Relaxed structures: Y2Ag2Ga3

In Y2Ag2Ga3, a fraction x of the Ga atoms was replaced by Mg. Every composition used one cell of 7 atoms with 3 of these sites, and the atoms and the lattice relaxed.

Y2Ag2Ga3 (C2/m), relaxed in SG4 (VASP):
{"group": "C2/m", "cell": {"a": 10.488, "b": 4.364, "c": 6.578, "beta": 114.51}, "sites": [["Ag", "4i", 0.1451, 0.5, 0.2441], ["Ga", "2a", 0, 0, 0], ["Ga", "4i", 0.0961, 0, 0.4319], ["Y", "4i", 0.1514, 0.5, 0.7718]]}

Y2Ag2Ga3 (C2/m), relaxed in r2SCAN+D3(BJ)-ATM+SOC (our DFT code):
{"group": "C2/m", "cell": {"a": 10.596, "b": 4.372, "c": 6.602, "beta": 114.67}, "sites": [["Ag", "4i", 0.1484, 0.5, 0.2481], ["Ga", "2a", 0, 0, 0], ["Ga", "4i", 0.0934, 0, 0.4294], ["Y", "4i", 0.1497, 0.5, 0.7725]]}

Y2Ag2MgGa2 (C2/m), relaxed in PBEsol (our DFT code):
{"group": "C2/m", "cell": {"a": 10.198, "b": 4.512, "c": 6.561, "beta": 107.57}, "sites": [["Ag", "4i", 0.1503, 0.5, 0.2434], ["Ga", "4i", 0.1007, 0, 0.4328], ["Mg", "2a", 0, 0, 0], ["Y", "4i", 0.1512, 0.5, 0.7518]]}

Y2Ag2MgGa2 (C2/m), relaxed in SG4 (VASP):
{"group": "C2/m", "cell": {"a": 10.218, "b": 4.513, "c": 6.571, "beta": 107.84}, "sites": [["Ag", "4i", 0.15, 0.5, 0.2445], ["Ga", "4i", 0.1008, 0, 0.433], ["Mg", "2a", 0, 0, 0], ["Y", "4i", 0.151, 0.5, 0.7522]]}

Y2Ag2MgGa2 (C2/m), relaxed in r2SCAN+D3(BJ)-ATM+SOC (our DFT code):
{"group": "C2/m", "cell": {"a": 10.247, "b": 4.537, "c": 6.592, "beta": 107.51}, "sites": [["Ag", "4i", 0.15, 0.5, 0.2422], ["Ga", "4i", 0.0983, 0, 0.43], ["Mg", "2a", 0, 0, 0], ["Y", "4i", 0.1515, 0.5, 0.7499]]}

Y2Ag2MgGa2 (C2/m), relaxed in HSE06 (our DFT code):
{"group": "C2/m", "cell": {"a": 10.275, "b": 4.591, "c": 6.659, "beta": 107.2}, "sites": [["Ag", "4i", 0.15, 0.5, 0.2411], ["Ga", "4i", 0.099, 0, 0.4297], ["Mg", "2a", 0, 0, 0], ["Y", "4i", 0.1514, 0.5, 0.746]]}

Y2Ag2Mg2Ga (Cm), relaxed in PBEsol (our DFT code):
{"group": "Cm", "cell": {"a": 10.127, "b": 4.573, "c": 6.863, "beta": 110.05}, "sites": [["Ag", "2a", 0.1503, 0.5, 0.2209], ["Ag", "2a", 0.351, 0, 0.7793], ["Ga", "2a", 0.3839, 0.5, 0.5616], ["Mg", "2a", 0.0003, 0, 0.9912], ["Mg", "2a", 0.1127, 0, 0.4382], ["Y", "2a", 0.1458, 0.5, 0.7717], ["Y", "2a", 0.356, 0, 0.237]]}

Y2Ag2Mg2Ga (Cm), relaxed in r2SCAN+D3(BJ)-ATM+SOC (our DFT code):
{"group": "Cm", "cell": {"a": 10.212, "b": 4.589, "c": 6.867, "beta": 109.81}, "sites": [["Ag", "2a", 0.1507, 0.5, 0.2247], ["Ag", "2a", 0.3503, 0, 0.7756], ["Ga", "2a", 0.386, 0.5, 0.5625], ["Mg", "2a", 0.1115, 0, 0.4377], ["Mg", "2a", 0.4996, 0.5, 0.9906], ["Y", "2a", 0.1461, 0.5, 0.772], ["Y", "2a", 0.3558, 0, 0.2368]]}

Y2Ag2Mg2Ga (Cm), relaxed in HSE06 (our DFT code):
{"group": "Cm", "cell": {"a": 10.303, "b": 4.646, "c": 6.901, "beta": 109.77}, "sites": [["Ag", "2a", 0.1497, 0.5, 0.2237], ["Ag", "2a", 0.3514, 0, 0.7767], ["Ga", "2a", 0.3853, 0.5, 0.5612], ["Mg", "2a", 0.0005, 0, 0.9909], ["Mg", "2a", 0.1115, 0, 0.4382], ["Y", "2a", 0.1461, 0.5, 0.7707], ["Y", "2a", 0.3555, 0, 0.2386]]}

Y2Ag2Mg3 (C2/m), relaxed in PBEsol (our DFT code):
{"group": "C2/m", "cell": {"a": 10.062, "b": 4.591, "c": 7.416, "beta": 112.23}, "sites": [["Ag", "4i", 0.154, 0.5, 0.2006], ["Mg", "2a", 0, 0, 0], ["Mg", "4i", 0.1289, 0, 0.4377], ["Y", "4i", 0.1379, 0.5, 0.7828]]}

Y2Ag2Mg3 (C2/m), relaxed in SG4 (VASP):
{"group": "C2/m", "cell": {"a": 10.096, "b": 4.599, "c": 7.421, "beta": 112.37}, "sites": [["Ag", "4i", 0.1526, 0.5, 0.2], ["Mg", "2a", 0, 0, 0], ["Mg", "4i", 0.129, 0, 0.4379], ["Y", "4i", 0.1384, 0.5, 0.7825]]}

Y2Ag2Mg3 (C2/m), relaxed in r2SCAN+D3(BJ)-ATM+SOC (our DFT code):
{"group": "C2/m", "cell": {"a": 10.112, "b": 4.62, "c": 7.423, "beta": 112.1}, "sites": [["Ag", "4i", 0.1546, 0.5, 0.2028], ["Mg", "2a", 0, 0, 0], ["Mg", "4i", 0.1292, 0, 0.4377], ["Y", "4i", 0.1369, 0.5, 0.782]]}

Y2Ag2Mg3 (C2/m), relaxed in HSE06 (our DFT code):
{"group": "C2/m", "cell": {"a": 10.216, "b": 4.677, "c": 7.445, "beta": 112.08}, "sites": [["Ag", "4i", 0.1529, 0.5, 0.2021], ["Mg", "2a", 0, 0, 0], ["Mg", "4i", 0.1286, 0, 0.4383], ["Y", "4i", 0.1381, 0.5, 0.7821]]}
